ScBiO4 (Cmmm)

This crystal was derived from InBiO4 (Cmmm) by replacing In by Sc.

The geometry is from r2SCAN (VASP, 520 eV cutoff) under symmetry constraints. Single-point runs followed with the hybrid HSE06 (VASP). Values from PBEsol (VASP) follow a separate relaxation.

Computing times, on virtual CPUs of a shared Intel Xeon server
Method | k-points | One run
r2SCAN (VASP) | 6×6×8 | 1.8 min on 1 CPU
PBEsol (VASP) | 6×6×8 | 47 s on 1 CPU
HLE17 (VASP) | 6×6×8 | 2.6 min on 1 CPU
mBJ (VASP) | 6×6×8 | 4.2 min on 1 CPU
B3LYP (VASP) | 3×3×5 | 4 min on 2 CPUs
HSE06 (VASP) | 3×3×5 | 4.5 min on 2 CPUs
One run is the wall time to compute the 6-atom cell from scratch, at fixed geometry with those k-points, plus any analysis of its bands, orbitals and charges, which differs between methods.

Spin-orbit coupling is left out of the properties listed below, though the crystal holds Bi. The thermal expansion is from quasi-harmonic theory to first order, for the perfect crystal. Against 74 measured crystals, r2SCAN's mean coefficient was typically 10% off, and one time in ten 30% or more. PBEsol's was no worse, at 9% and 21%. The phonons were computed in supercells, with k-meshes of their own. The learned potential's expansion is only a rough guide: typically 10% off PBEsol's, and at times a third or more.

data_ScBiO4
_symmetry_space_group_name_H-M 'Cmmm'
_symmetry_Int_Tables_number 65
_cell_length_a 6.751
_cell_length_b 7.005
_cell_length_c 3.293
_cell_angle_alpha 90
_cell_angle_beta 90
_cell_angle_gamma 90
loop_
_atom_site_label
_atom_site_fract_x
_atom_site_fract_y
_atom_site_fract_z
O1 0.3059 0 0
O2 0 0.1952 0.5
Sc1 0 0.5 0.5
Bi1 0 0 0

At 0 K, r2SCAN finds no imaginary vibration at the zone centre.

Band gap (eV): r2SCAN gives 0.65, HSE06 gives 1.68, PBEsol gives 0.16
Formation energy (eV/atom): r2SCAN gives −2.170, PBEsol gives −2.050
Volume per atom (Å³): r2SCAN gives 12.98, PBEsol gives 12.92
Mean linear thermal expansion coefficient at 300 K (10⁻⁶/K): r2SCAN gives 3.96, PBEsol gives 4.06

In r2SCAN the gap is direct; the valence edge is mainly O p; the conduction edge is mainly O p and Bi s.